Relaxed structures: Ag8SeTe3

One point defect at a time was put into Ag8SeTe3: Ag vacancy (next to 3 Ag, 1 Se and 3 Te); Ag vacancy (next to 3 Ag and 3 Te); Xe interstitial. The perfect cell has 24 atoms. Its lattice was held, and the atoms relaxed.

Ag8SeTe3 (P1), relaxed in r2SCAN:
24
Lattice="-4.6039 7.3404 -0.021 -4.7347 -7.3403 0.0502 -4.687 0.8196 8.1971" pbc="T T T"
Ag -7.006 -1.306 1.003
Ag -2.337 -1.306 0.988
Se -4.7 -2.711 1.128
Se -4.635 4.63 1.092
Ag -5.942 -5.556 2.409
Ag -5.877 1.785 2.373
Ag -9.295 -0.773 2.936
Ag -4.625 -0.773 2.922
Ag -7.613 -3.153 3.213
Ag -7.548 4.188 3.177
Te -8.295 1.568 3.999
Te -3.626 1.568 3.984
Te -10.68 -2.003 5.198
Te -6.011 -2.003 5.183
Ag -9.784 2.723 6.034
Ag -5.115 2.723 6.02
Ag -11.56 0.362 6.294
Ag -6.891 0.362 6.279
Ag -8.229 5.225 6.841
Ag -8.294 -2.116 6.876
Te -11.755 2.484 8.079
Te -7.085 2.484 8.064
Ag -9.353 0.793 8.197
Ag -9.288 8.133 8.161

Ag8SeTe3 (P1), relaxed in PBEsol:
24
Lattice="-4.485 7.1296 -0.023 -4.6097 -7.1281 -0.0329 -4.4904 0.8409 8.0913" pbc="T T T"
Ag -6.861 -1.283 0.933
Ag -2.314 -1.283 0.961
Se -4.651 -2.748 1.127
Se -4.588 4.381 1.132
Ag -5.664 -5.254 2.23
Ag -5.602 1.875 2.235
Ag -9.131 -0.741 2.777
Ag -4.583 -0.742 2.805
Ag -7.385 -3.02 3.147
Ag -7.323 4.109 3.152
Te -7.937 1.471 3.843
Te -3.39 1.471 3.871
Te -10.335 -1.917 5.077
Te -5.788 -1.918 5.105
Ag -9.357 2.654 5.879
Ag -4.81 2.653 5.907
Ag -11.235 0.415 6.163
Ag -6.688 0.414 6.191
Ag -8.05 -2.022 6.8
Ag -7.988 5.107 6.805
Te -11.388 2.529 7.89
Te -6.841 2.528 7.918
Ag -9.058 0.821 8.04
Ag -4.511 0.821 8.068

A neutral Ag vacancy (next to 3 Ag, 1 Se and 3 Te) in Ag8SeTe3 (P1), 24-atom cell, relaxed in r2SCAN:
23
Lattice="-4.6039 7.3404 -0.021 -4.7347 -7.3403 0.0502 -4.687 0.8196 8.1971" pbc="T T T"
Te -6.812 1.425 0.293
Ag -6.863 -1.589 0.933
Se -4.546 4.685 0.984
Se -4.44 -2.65 1.162
Ag -2.222 -1.143 1.172
Ag -6.025 -5.77 2.301
Ag -9.069 -0.792 2.987
Ag -6.153 0.37 3.074
Ag -7.779 -3.397 3.19
Ag -7.677 4.527 3.399
Te -3.655 1.311 3.883
Te -8.484 1.758 4.007
Te -6.044 -2.144 5.042
Te -10.498 -2.015 5.254
Ag -4.968 2.648 5.905
Ag -6.801 0.284 6.104
Ag -9.893 2.689 6.237
Ag -11.678 0.4 6.262
Ag -8.202 5.166 6.669
Ag -7.938 -2.311 7.074
Te -6.994 2.403 7.89
Ag -9.237 0.514 7.955
Ag -13.916 0.793 8.167

A neutral Ag vacancy (next to 3 Ag, 1 Se and 3 Te) in Ag8SeTe3 (P1), 24-atom cell, relaxed in PBEsol:
23
Lattice="-4.485 7.1296 -0.023 -4.6097 -7.1281 -0.0329 -4.4904 0.8409 8.0913" pbc="T T T"
Te -6.62 1.376 0.197
Ag -6.753 -1.618 0.84
Se -4.613 4.546 0.964
Se -4.37 -2.627 1.289
Ag -2.332 -0.813 1.423
Ag -5.669 -5.279 2.002
Ag -8.881 -0.691 2.838
Ag -7.66 -3.289 3.042
Ag -5.946 0.193 2.959
Te -3.42 1.155 3.635
Ag -7.64 4.759 3.67
Te -8.094 1.797 3.802
Te -5.9 -2.16 4.926
Te -10.009 -1.891 5.221
Ag -4.537 2.554 5.813
Ag -6.486 0.31 5.889
Ag -11.411 0.509 6.06
Ag -9.408 2.562 6.102
Ag -7.949 5.062 6.598
Ag -7.594 -2.311 7.129
Ag -8.935 0.252 7.567
Te -6.787 2.372 7.656
Ag -8.929 7.883 8.027

A neutral Ag vacancy (next to 3 Ag and 3 Te) in Ag8SeTe3 (P1), 24-atom cell, relaxed in r2SCAN:
23
Lattice="-4.6039 7.3404 -0.021 -4.7347 -7.3403 0.0502 -4.687 0.8196 8.1971" pbc="T T T"
Te -2.159 1.562 0.156
Ag -2.279 -1.266 0.908
Ag -6.924 -1.35 0.956
Se -4.601 -2.638 1.123
Se -4.541 4.557 1.1
Ag -5.848 1.908 2.126
Ag -4.542 -0.626 2.838
Ag -9.279 -0.799 2.872
Ag -6.401 -5.873 3.14
Ag -7.55 4.255 3.184
Ag -7.696 -3.205 3.404
Te -8.263 1.559 3.907
Te -4.155 1.686 4.285
Te -10.623 -2.089 5.219
Te -5.962 -1.91 5.171
Ag -9.937 2.709 5.768
Ag -11.542 0.299 6.139
Ag -6.926 0.545 6.226
Ag -8.221 -2.047 6.86
Ag -8.111 5.064 6.867
Te -11.785 2.46 7.902
Ag -9.201 7.995 7.982
Ag -9.314 1.015 8.132

A neutral Ag vacancy (next to 3 Ag and 3 Te) in Ag8SeTe3 (P1), 24-atom cell, relaxed in PBEsol:
23
Lattice="-4.485 7.1296 -0.023 -4.6097 -7.1281 -0.0329 -4.4904 0.8409 8.0913" pbc="T T T"
Te -2.096 1.546 0.163
Ag -2.117 -1.227 0.847
Ag -6.895 -1.143 0.944
Se -4.576 -2.544 1.142
Se -4.461 4.286 1.114
Ag -5.672 1.872 2.045
Ag -9.126 -0.885 2.802
Ag -4.379 -0.577 2.85
Ag -6.279 -5.773 3.007
Ag -7.251 4.18 3.078
Ag -7.347 -3.084 3.201
Te -8.028 1.493 3.68
Te -4.072 1.715 4.302
Te -10.274 -2.094 5.144
Te -5.763 -1.867 5.123
Ag -9.258 2.675 5.821
Ag -11.048 0.4 5.862
Ag -6.877 0.6 6.062
Ag -7.966 -1.965 6.845
Ag -7.878 5.123 6.811
Ag -4.435 0.737 7.462
Te -11.377 2.47 7.7
Ag -9 0.889 8.053
